Computed properties of PtCu6Zn (P4/mmm)

This crystal was derived from NiCu6Zn (P4/mmm) by replacing Ni by Pt.

Method
r2SCAN: meta-GGA DFT (our DFT code), gave the structure
PBEsol: plane-wave DFT (our DFT code), relaxed for itself
MACE-MPA-0: machine-learned potential, relaxed for itself

Computing times, on virtual CPUs of a shared AMD EPYC server
Method | k-points | One run
r2SCAN (our DFT code) | 8×8×11 | 43 s on 1 CPU
PBEsol (our DFT code) | 8×8×11 | 40 s on 1 CPU
TPSS (VASP) | 8×8×11 | not given
HSE06 (our DFT code) | 7×7×9 | 56 s on 8 CPUs
MACE-MPA-0 | n/a | under 1 s on 1 CPU
One run is the wall time to compute the 8-atom cell from scratch, at fixed geometry with those k-points, plus any analysis of its bands, orbitals and charges, which differs between methods.

The resistivity is only the part that phonons cause in a perfect, ordered crystal, by the Boltzmann equation with harmonic phonons and no thermal expansion. In tests, half of 74 compounds measured 1.1 to 2 times r2SCAN's value, or 1.2 to 2.1 times PBEsol's, in part from their defects. A quarter measured more, carbides often several times as much, and a few about a third less than was computed. Spin-orbit coupling is left out, and can matter with Pt: in tests with Ta, W, Re, Ir and Pt, leaving it out put the resistivity 4 to 36% low. The mean over directions is the inverse of the mean conductivity, and is near a polycrystal's value.

Structure
The crystal is tetragonal (P4/mmm). Its primitive cell in extended XYZ format, in Å:
8
Lattice="5.1722 0 0 0 5.1722 0 0 0 3.6539" pbc="T T T"
Pt 0 0 0
Cu 0 2.586 0
Cu 2.586 0 0
Cu 1.316 1.316 1.827
Cu 3.857 3.857 1.827
Cu 3.857 1.316 1.827
Cu 1.316 3.857 1.827
Zn 2.586 2.586 0

Properties
Property | Method and value
Formation energy (eV/atom) | r2SCAN gives −0.121, PBEsol gives −0.108, MACE-MPA-0 gives −0.101
Volume per atom (Å³) | r2SCAN gives 12.22, PBEsol gives 12.07, MACE-MPA-0 gives 12.78
Resistivity from phonons at 300 K (mean over directions), in μΩ cm | r2SCAN gives 4.90, PBEsol gives 4.80
Bulk modulus (GPa) | PBEsol gives 175, MACE-MPA-0 gives 139

It has no band gap in r2SCAN. It has none in HSE06 either.

Stability
At 0 K, r2SCAN finds no imaginary vibration in a supercell of 128 atoms.